Relaxed structures: KLaHf2O6

In KLaHf2O6, every La atom was replaced by Sc or Bi. Each began in the structure of KLaHf2O6, and the atoms and the lattice relaxed within its symmetry.

KLaHf2O6 (P4/mmm), unstable to distortion according to a learned potential, relaxed in PBE+rVV10L (VASP):
{"group": "P4/mmm", "cell": {"a": 4.097, "c": 8.276}, "sites": [["Hf", "2g", 0, 0, 0.2526], ["K", "1d", 0.5, 0.5, 0.5], ["La", "1c", 0.5, 0.5, 0], ["O", "1a", 0, 0, 0], ["O", "1b", 0, 0, 0.5], ["O", "4i", 0, 0.5, 0.2185]]}

KScHf2O6 (P4/mmm), unstable to distortion according to a learned potential, relaxed in PBE (GPAW):
{"group": "P4/mmm", "cell": {"a": 4.072, "c": 8.222}, "sites": [["Hf", "2g", 0, 0, 0.2459], ["K", "1d", 0.5, 0.5, 0.5], ["O", "1a", 0, 0, 0], ["O", "1b", 0, 0, 0.5], ["O", "4i", 0, 0.5, 0.2038], ["Sc", "1c", 0.5, 0.5, 0]]}

KScHf2O6 (P4/mmm), unstable to distortion according to a learned potential, relaxed in PBE+rVV10L (VASP):
{"group": "P4/mmm", "cell": {"a": 4.042, "c": 8.165}, "sites": [["Hf", "2g", 0, 0, 0.2462], ["K", "1d", 0.5, 0.5, 0.5], ["O", "1a", 0, 0, 0], ["O", "1b", 0, 0, 0.5], ["O", "4i", 0, 0.5, 0.2043], ["Sc", "1c", 0.5, 0.5, 0]]}

KBiHf2O6 (P4/mmm), unstable to distortion according to a learned potential, relaxed in PBE (GPAW):
{"group": "P4/mmm", "cell": {"a": 4.138, "c": 8.284}, "sites": [["Bi", "1c", 0.5, 0.5, 0], ["Hf", "2g", 0, 0, 0.2506], ["K", "1d", 0.5, 0.5, 0.5], ["O", "1a", 0, 0, 0], ["O", "1b", 0, 0, 0.5], ["O", "4i", 0, 0.5, 0.2196]]}

KBiHf2O6 (P4/mmm), unstable to distortion according to a learned potential, relaxed in PBE+rVV10L (VASP):
{"group": "P4/mmm", "cell": {"a": 4.108, "c": 8.23}, "sites": [["Bi", "1c", 0.5, 0.5, 0], ["Hf", "2g", 0, 0, 0.2511], ["K", "1d", 0.5, 0.5, 0.5], ["O", "1a", 0, 0, 0], ["O", "1b", 0, 0, 0.5], ["O", "4i", 0, 0.5, 0.2204]]}
